Relaxed structures: PtPdGeSi

The amount of Ga in PtPdGeSi was varied, by putting it in place of one Ge atom in cells of 32 and 16 atoms. In each cell the atoms and the lattice relaxed.

Ga substituting for Ge in PtPdGeSi (Pmn21), 12.5% Ga, relaxed in r2SCAN (VASP):
32
Lattice="0 5.7346 6.1082 0 -5.7336 6.1073 7.1266 -5.7341 -0.0005" pbc="T T T"
Ge 3.588 -3.223 0.49
Pt 1.785 -1.357 1.178
Pd 5.335 -4.362 1.891
Si 0 -0.39 2.545
Ge 5.342 -2.512 3.532
Ge 1.772 -2.514 3.557
Pt 3.56 -4.39 4.241
Pt 0 1.361 4.227
Pd 3.564 -7.123 4.933
Pd 0 -1.369 4.924
Pd 3.562 -1.389 4.934
Pd 0 4.336 4.93
Si 1.767 -5.32 5.626
Si 5.349 -5.337 5.605
Si 1.778 0.397 5.606
Si 5.36 0.414 5.626
Ga 0 -3.219 6.603
Ge 3.538 -3.222 6.597
Ge 0 2.51 6.601
Pt 5.352 -7.074 7.285
Pt 5.341 -1.357 7.285
Pt 1.774 -1.339 7.286
Pd 1.792 -4.361 7.998
Pd 5.333 -4.336 7.983
Pd 1.793 1.398 7.983
Si 3.568 -6.138 8.668
Si 0 -0.397 8.654
Si 3.559 -0.404 8.669
Ge 1.785 -2.512 9.639
Ge 5.354 -2.513 9.664
Pt 3.567 -4.389 10.349
Pt 0 1.338 10.334

Ga substituting for Ge in PtPdGeSi (Pmn21), 12.5% Ga, relaxed in PBEsol (GPAW):
32
Lattice="0 5.6979 6.0755 0 -5.6962 6.074 7.1073 -5.6971 -0.0008" pbc="T T T"
Ge 3.578 -3.213 0.495
Pt 1.78 -1.373 1.159
Pd 5.321 -4.348 1.891
Si 0 -0.388 2.525
Ge 1.768 -2.485 3.546
Ge 5.327 -2.485 3.52
Pt 3.55 -4.336 4.206
Pt 0 1.375 4.193
Pd 3.552 -7.062 4.918
Pd 3.555 -1.365 4.919
Pd 0 -1.347 4.91
Pd 0 4.321 4.914
Si 1.761 -5.289 5.586
Si 5.333 -5.302 5.567
Si 1.774 0.395 5.568
Si 5.346 0.408 5.587
Ga 0 -3.209 6.577
Ge 3.53 -3.212 6.569
Ge 0 2.482 6.573
Pt 5.333 -7.049 7.234
Pt 1.774 -1.352 7.234
Pt 5.328 -1.372 7.234
Pd 1.787 -4.347 7.966
Pd 5.318 -4.321 7.951
Pd 1.789 1.376 7.952
Si 3.556 -6.097 8.614
Si 0 -0.393 8.597
Si 3.551 -0.399 8.615
Ge 1.78 -2.484 9.594
Ge 5.34 -2.484 9.621
Pt 3.557 -4.336 10.28
Pt 0 1.351 10.264

Ga substituting for Ge in PtPdGeSi (Pmn21), 25% Ga, relaxed in r2SCAN (VASP):
16
Lattice="-3.5594 5.7134 -0.0002 -3.5594 -5.7134 0.0002 3.5594 -0.0002 6.116" pbc="T T T"
Ga -3.559 -3.213 0.495
Ge -3.559 2.501 0.49
Pt -5.341 -1.349 1.179
Pt -1.778 -1.349 1.179
Pd -1.754 -4.338 1.889
Pd -1.805 1.376 1.888
Si -3.559 -0.419 2.557
Si 0 -0.376 2.552
Ge -1.759 -2.504 3.546
Ge -1.801 3.21 3.546
Pt -3.559 1.329 4.25
Pt 0 1.362 4.231
Pd 0 -1.361 4.936
Pd 0 4.311 4.93
Si -1.782 0.409 5.63
Si 1.782 0.409 5.63

Ga substituting for Ge in PtPdGeSi (Pmn21), 25% Ga, relaxed in PBEsol (GPAW):
16
Lattice="-3.5479 5.6811 0.0003 -3.5479 -5.6811 -0.0003 3.5479 0.0004 6.0827" pbc="T T T"
Ga -3.548 -3.206 0.503
Ge -3.548 2.477 0.494
Pt -5.328 -1.362 1.161
Pt -1.767 -1.362 1.161
Pd -1.748 -4.326 1.889
Pd -1.8 1.355 1.889
Si -3.548 -0.418 2.535
Si 0 -0.372 2.532
Ge -1.751 -2.479 3.534
Ge -1.797 3.202 3.535
Pt -3.548 1.343 4.212
Pt 0 1.377 4.197
Pd 0 -1.339 4.923
Pd 0 4.3 4.913
Si -1.777 0.406 5.592
Si 1.777 0.406 5.592
